Relaxed structures: Hf2ZrCN2

Films of Hf2ZrCN2 with (010) faces were cut to different thicknesses. Each has the bulk's composition, and bare surfaces. Indices refer to the conventional cell of the ordered crystal (Imm2). The in-plane lattice was held at the bulk's, and all atoms relaxed.

Hf2ZrCN2 (Imm2), relaxed in PBEsol (VASP):
{"group": "Imm2", "cell": {"a": 3.22, "b": 4.548, "c": 9.667}, "sites": [["C", "2b", 0, 0.5, 0.9969], ["Hf", "2a", 0, 0, 0.3353], ["Hf", "2a", 0, 0, 0.9999], ["N", "2b", 0, 0.5, 0.338], ["N", "2b", 0, 0.5, 0.6653], ["Zr", "2a", 0, 0, 0.6646]]}

The (010) surface of Hf2ZrCN2 (Imm2), 4.5 Å film, relaxed in PBEsol (VASP):
12
Lattice="9.6666 0 0 0 3.2202 0 0 0 15.2743" pbc="T T F"
C 0.036 0 6.455
N 3.259 0 6.526
N 6.367 0 6.519
Zr 8.07 1.61 6.53
Hf 1.616 1.61 6.597
Hf 4.818 1.61 6.626
Hf 9.651 0 8.649
Zr 3.236 0 8.745
Hf 6.45 0 8.677
N 8.093 1.61 8.748
N 1.533 1.61 8.755
C 4.87 1.61 8.819

The (010) surface of Hf2ZrCN2 (Imm2), 6.8 Å film, relaxed in PBEsol (VASP):
18
Lattice="9.6666 0 0 0 3.2202 0 0 0 17.5485" pbc="T T F"
N 3.264 0 6.442
C 0.032 0 6.456
N 6.368 0 6.476
Hf 1.612 1.61 6.631
Hf 4.827 1.61 6.617
Zr 8.069 1.61 6.597
Zr 3.227 0 8.774
Hf 6.446 0 8.774
Hf 9.654 0 8.774
N 1.56 1.61 8.774
C 4.863 1.61 8.774
N 8.072 1.61 8.774
Hf 1.612 1.61 10.918
Hf 4.827 1.61 10.931
Zr 8.069 1.61 10.952
C 0.032 0 11.092
N 3.264 0 11.107
N 6.368 0 11.073

The (010) surface of Hf2ZrCN2 (Imm2), 9.1 Å film, relaxed in PBEsol (VASP):
24
Lattice="9.6666 0 0 0 3.2202 0 0 0 19.8228" pbc="T T F"
C 0.035 0 6.456
N 3.26 0 6.51
N 6.37 0 6.519
Hf 1.608 1.61 6.619
Hf 4.829 1.61 6.642
Zr 8.073 1.61 6.564
N 1.563 1.61 8.702
N 8.067 1.61 8.668
Hf 6.435 0 8.83
Hf 9.654 0 8.788
C 4.866 1.61 8.753
Zr 3.238 0 8.856
Hf 1.602 1.61 10.993
Hf 4.821 1.61 11.035
Zr 8.072 1.61 10.967
C 0.033 0 11.069
N 6.397 0 11.12
N 3.233 0 11.155
Hf 6.442 0 13.204
Hf 9.663 0 13.18
Zr 3.24 0 13.258
N 1.537 1.61 13.304
N 8.094 1.61 13.313
C 4.868 1.61 13.367
